Relaxed structures: Sr4As2O

Films of Sr4As2O with (100) faces were cut to different thicknesses. Each has the bulk's composition, and bare surfaces. Indices refer to the conventional cell of the ordered crystal (I4/mmm). The in-plane lattice was held at the bulk's, and all atoms relaxed.

The (100) surface of Sr4As2O (I4/mmm), 4.9 Å film, relaxed in PBE:
14
Lattice="16.4434 0 0 0 4.8722 0 0 0 15.4361" pbc="T T F"
Sr 0 0 6.336
Sr 8.222 0 6.462
O 0 2.436 6.5
Sr 2.88 2.436 6.776
Sr 13.564 2.436 6.776
As 6.006 2.436 6.963
As 10.437 2.436 6.963
As 2.216 0 8.473
As 14.228 0 8.473
Sr 5.342 0 8.66
Sr 11.101 0 8.66
O 8.222 0 8.936
Sr 0 2.436 8.974
Sr 8.222 2.436 9.1

The (100) surface of Sr4As2O (I4/mmm), 7.3 Å film, relaxed in PBE:
21
Lattice="16.4434 0 0 0 4.8722 0 0 0 17.8722" pbc="T T F"
Sr 0 0 6.31
Sr 8.222 0 6.258
O 0 2.436 6.5
As 6.007 2.436 6.696
As 10.437 2.436 6.696
Sr 3.057 2.436 6.87
Sr 13.386 2.436 6.87
As 2.219 0 8.936
Sr 5.641 0 8.936
O 8.222 0 8.936
Sr 10.802 0 8.936
As 14.224 0 8.936
Sr 0 2.436 8.936
Sr 8.222 2.436 8.936
Sr 3.057 2.436 11.003
Sr 13.386 2.436 11.003
As 6.007 2.436 11.176
As 10.437 2.436 11.176
O 0 2.436 11.372
Sr 0 0 11.562
Sr 8.222 0 11.614

The (100) surface of Sr4As2O (I4/mmm), 9.7 Å film, relaxed in PBE:
28
Lattice="16.4434 0 0 0 4.8722 0 0 0 20.3082" pbc="T T F"
Sr 0 0 6.226
O 0 2.436 6.279
Sr 8.222 0 6.45
Sr 3.059 2.436 6.809
Sr 13.384 2.436 6.809
As 6.017 2.436 6.951
As 10.426 2.436 6.951
As 2.211 0 8.586
As 14.232 0 8.586
Sr 0 2.436 8.747
Sr 5.476 0 8.936
Sr 10.967 0 8.936
O 8.222 0 9.082
Sr 8.222 2.436 9.072
Sr 0 0 11.236
O 0 2.436 11.226
Sr 2.746 2.436 11.372
Sr 13.698 2.436 11.372
Sr 8.222 0 11.561
As 6.01 2.436 11.722
As 10.433 2.436 11.722
As 2.205 0 13.357
As 14.239 0 13.357
Sr 5.163 0 13.5
Sr 11.281 0 13.5
Sr 0 2.436 13.858
O 8.222 0 14.029
Sr 8.222 2.436 14.082

The (100) surface of Sr4As2O (I4/mmm), 12.2 Å film, relaxed in PBE:
35
Lattice="16.4434 0 0 0 4.8722 0 0 0 22.7443" pbc="T T F"
Sr 8.222 0 6.249
Sr 0 0 6.37
O 0 2.436 6.47
As 5.984 2.436 6.735
As 10.459 2.436 6.735
Sr 3.056 2.436 6.938
Sr 13.387 2.436 6.938
As 2.216 0 8.867
Sr 5.557 0 8.891
O 8.222 0 8.866
Sr 10.886 0 8.891
As 14.228 0 8.867
Sr 0 2.436 8.904
Sr 8.222 2.436 8.872
Sr 0 0 11.372
Sr 8.222 0 11.372
O 0 2.436 11.372
Sr 2.959 2.436 11.372
As 5.996 2.436 11.372
As 10.447 2.436 11.372
Sr 13.484 2.436 11.372
Sr 0 2.436 13.84
As 2.216 0 13.877
Sr 5.557 0 13.853
O 8.222 0 13.878
Sr 10.886 0 13.853
As 14.228 0 13.877
Sr 8.222 2.436 13.872
Sr 3.056 2.436 15.806
Sr 13.387 2.436 15.806
As 5.984 2.436 16.009
As 10.459 2.436 16.009
O 0 2.436 16.274
Sr 0 0 16.375
Sr 8.222 0 16.495
